Relaxed structures: WCrO6

Hydrostatic pressure was applied to WCrO6. The atoms and the lattice relaxed at each pressure.

WCrO6 (P4/nmm), at 5 GPa, relaxed in r2SCAN (VASP):
{"group": "P4/nmm", "origin": 2, "cell": {"a": 5.088, "c": 8.032}, "sites": [["Cr", "2c", 0.25, 0.25, 0.5382], ["O", "2c", 0.25, 0.25, 0.2679], ["O", "2c", 0.25, 0.25, 0.7384], ["O", "4d", 0, 0, 0], ["O", "4e", 0, 0, 0.5], ["W", "2c", 0.25, 0.25, 0.0549]]}

WCrO6 (P4/nmm), at 10 GPa, relaxed in r2SCAN (VASP):
{"group": "P4/nmm", "origin": 2, "cell": {"a": 5.071, "c": 7.789}, "sites": [["Cr", "2c", 0.25, 0.25, 0.5385], ["O", "2c", 0.25, 0.25, 0.2726], ["O", "2c", 0.25, 0.25, 0.7455], ["O", "4d", 0, 0, 0], ["O", "4e", 0, 0, 0.5], ["W", "2c", 0.25, 0.25, 0.0531]]}

WCrO6 (P4/nmm), at 10 GPa, relaxed in PBEsol (VASP):
{"group": "P4/nmm", "origin": 2, "cell": {"a": 5.072, "c": 7.703}, "sites": [["Cr", "2c", 0.25, 0.25, 0.5379], ["O", "2c", 0.25, 0.25, 0.2742], ["O", "2c", 0.25, 0.25, 0.7465], ["O", "4d", 0, 0, 0], ["O", "4e", 0, 0, 0.5], ["W", "2c", 0.25, 0.25, 0.0513]]}

WCrO6 (P4/nmm), at 15 GPa, relaxed in r2SCAN (VASP):
{"group": "P4/nmm", "origin": 2, "cell": {"a": 5.046, "c": 7.658}, "sites": [["Cr", "2c", 0.25, 0.25, 0.5392], ["O", "2c", 0.25, 0.25, 0.2758], ["O", "2c", 0.25, 0.25, 0.7498], ["O", "4d", 0, 0, 0], ["O", "4e", 0, 0, 0.5], ["W", "2c", 0.25, 0.25, 0.0529]]}
